Relaxed structures: InAlPAs

A uniaxial stress strained InAlPAs along [001]. Positive strain is tensile. Indices refer to the conventional cell of the ordered crystal (Pmm2). On the tetragonal axes of the simpler crystal in which P and As aren't told apart, [001] is of the type <001>. The atoms and the rest of the lattice relaxed, so that the only stress is the imposed one.

InAlPAs (Pmm2), -0.5% uniaxial strain along [001], relaxed in PBEsol (VASP):
{"group": "Pmm2", "cell": {"a": 4.074, "b": 4.101, "c": 5.743}, "sites": [["Al", "1c", 0.5, 0, 0.2582], ["As", "1d", 0.5, 0.5, 0.0219], ["In", "1b", 0, 0.5, 0.7408], ["P", "1a", 0, 0, 0.479]]}

InAlPAs (Pmm2), +0.5% uniaxial strain along [001], relaxed in PBEsol (VASP):
{"group": "Pmm2", "cell": {"a": 4.06, "b": 4.087, "c": 5.801}, "sites": [["Al", "1c", 0.5, 0, 0.2582], ["As", "1d", 0.5, 0.5, 0.0216], ["In", "1b", 0, 0.5, 0.7409], ["P", "1a", 0, 0, 0.4793]]}

InAlPAs (Pmm2), +1% uniaxial strain along [001], relaxed in PBEsol (VASP):
{"group": "Pmm2", "cell": {"a": 4.053, "b": 4.08, "c": 5.83}, "sites": [["Al", "1c", 0.5, 0, 0.2581], ["As", "1d", 0.5, 0.5, 0.0214], ["In", "1b", 0, 0.5, 0.741], ["P", "1a", 0, 0, 0.4794]]}

InAlPAs (Pmm2), +1% uniaxial strain along [001], other dimensions held, relaxed in PBEsol (VASP):
{"group": "Pmm2", "cell": {"a": 4.067, "b": 4.094, "c": 5.83}, "sites": [["Al", "1c", 0.5, 0, 0.2581], ["As", "1d", 0.5, 0.5, 0.0214], ["In", "1b", 0, 0.5, 0.741], ["P", "1a", 0, 0, 0.4794]]}
